Relaxed structures: GeSi3O8

The amount of N in GeSi3O8 was varied, by putting it in place of one O atom (site 2 of 4) in cells of 24 and 12 atoms. In each cell the atoms and the lattice relaxed.

N substituting for O (site 2 of 4) in GeSi3O8 (C2), 6.25% N, spin-polarized, relaxed in PBE (VASP):
24
Lattice="-0.016 7.2648 -0.0249 -7.2455 0.0159 0.0118 3.6189 -3.6648 7.0791" pbc="T T T"
Si -3.641 2.181 0.002
Si -7.252 5.843 -0.008
O -4.788 3.154 0.608
O -1.198 6.758 0.567
O -3.06 1.242 1.19
O 0.597 4.914 1.177
Si -2.186 -0.002 1.764
Si -5.809 3.665 1.764
O 0.372 2.469 2.133
O -3.23 6.054 2.138
O -1.392 0.455 3.118
O -5.016 4.085 3.133
Ge 0.003 1.456 3.529
Ge -3.635 5.09 3.543
N 1.401 0.328 3.844
O -2.287 4.029 3.922
O -0.438 2.424 4.935
O -3.988 -1.263 5.027
Si 2.202 -0.062 5.336
Si -1.481 3.628 5.289
O -0.62 -2.356 5.85
O -4.203 1.245 5.859
O 1.162 -0.536 6.487
O -2.489 3.157 6.474

N substituting for O (site 2 of 4) in GeSi3O8 (C2), 12.5% N, spin-polarized, relaxed in PBE (VASP):
12
Lattice="3.6703 -3.6743 0.0298 3.6523 3.6563 -0.0383 -0.0088 -0.0659 7.037" pbc="T T T"
Si 3.633 2.171 -0.02
O 6.231 -0.483 0.668
O 4.232 1.189 1.118
Si 5.141 0.009 1.768
O 4.145 -1.224 2.16
O 5.868 0.559 3.126
Ge 3.694 -2.209 3.55
N 1.332 0.226 3.806
O 3.348 -1.21 4.97
Si 2.191 -0.095 5.282
O 2.913 1.254 5.826
O 1.158 -0.658 6.399
